PbBVO5 (P31)

The starting structure is that of PbBAsO5 (P31), with As replaced by V.

VASP relaxed the atoms and the lattice in PBE+U, with PBE PAW potentials (B, O, V_pv, Pb_d), a 520 eV cutoff, Gaussian smearing of 0.05 eV, U = 3.25 eV on V d and 4×4×3 k-points along the computed cell's own vectors. r2SCAN was run once at that geometry, with no U, from the same starting spins. The spins are collinear and spin–orbit coupling is left out, so no moment has an orbital part. An atom's moment is the part within a sphere round it, so the atoms' moments needn't add up to the cell's.

Computing times, on virtual CPUs of a shared Intel Xeon server
Method | k-points | Work | Runs | Total CPU time
PBE+U (VASP) | 4×4×3 | 1 cell of 24 atoms, relaxed | 3 | 78 min
r2SCAN (VASP) | 4×4×3 | 1 cell of 24 atoms, fixed geometry | 1 | 50 min
A total includes any relaxation, mostly from another method's geometry, and further runs for band edges, spin states, other properties or references, whose cells and meshes can differ.

The PBE+U formation energy is against the pure elements, each relaxed by the same method but with no U on V. It includes the fitted corrections of Wang et al. (2021) that the Materials Project uses: −0.687 eV for each O and −1.700 eV for each V. In a test on known compounds, such values lay typically 0.05 eV per atom from measured enthalpies, and over 0.18 in one case of ten. It doesn't show whether the crystal is stable against other compounds.

The crystal is trigonal (P31). Its 24-atom cell in POSCAR format:
PbBVO5
1.0
7.3644 0 0
-3.6822 6.3778 0
0 0 7.016
B O V Pb
3 15 3 3
Direct
0.1078 0.0981 0.5636
0.9902 0.8922 0.2303
0.9019 0.0098 0.897
0.9767 0.0386 0.0957
0.9614 0.9381 0.429
0.0619 0.0233 0.7624
0.1647 0.5868 0.8667
0.4221 0.8353 0.5334
0.4132 0.5779 0.2001
0.8264 0.667 0.1909
0.333 0.1593 0.5242
0.8407 0.1736 0.8576
0.518 0.3713 0.9215
0.6287 0.1467 0.2548
0.8533 0.482 0.5882
0.7004 0.8039 0.871
0.1961 0.8964 0.2043
0.1036 0.2996 0.5376
0.9944 0.4004 0.7114
0.406 0.0056 0.378
0.5996 0.594 0.0447
0.3697 0.9869 0.8696
0.6173 0.6303 0.5362
0.0131 0.3827 0.2029

Spin moments in μB, in the same order of atoms:
PBE+U: 0.00 0.00 0.00 0.00 0.00 0.00 0.00 0.00 0.00 0.00 0.00 0.00 0.00 0.00 0.00 0.00 0.00 0.00 0.00 0.00 0.00 0.00 0.00 0.00
r2SCAN: 0.00 0.00 0.00 0.00 0.00 0.00 0.00 0.00 0.00 0.00 0.00 0.00 0.00 0.00 0.00 0.00 0.00 0.00 0.00 0.00 0.00 0.00 0.00 0.00

Net spin moment of the 24-atom cell: PBE+U gives 0.00 μB, r2SCAN gives 0.02 μB
Formation energy: PBE+U gives −2.342 eV/atom
Volume: PBE+U gives 13.73 Å³ per atom

In PBE+U the state given has no atom with a moment of 0.1 μB or more, and a gap at the computed k-points. Its spins started with sizes of 3 μB on V. The crystal was first relaxed from a start with parallel spins, and one other pattern of signs was then tried at that geometry. That ended with much the same moments as the first. An order that wasn't tried may lie lower. The relaxation kept the symmetry of the atoms and their starting spins. Any distortions of under 0.02 Å were then averaged out.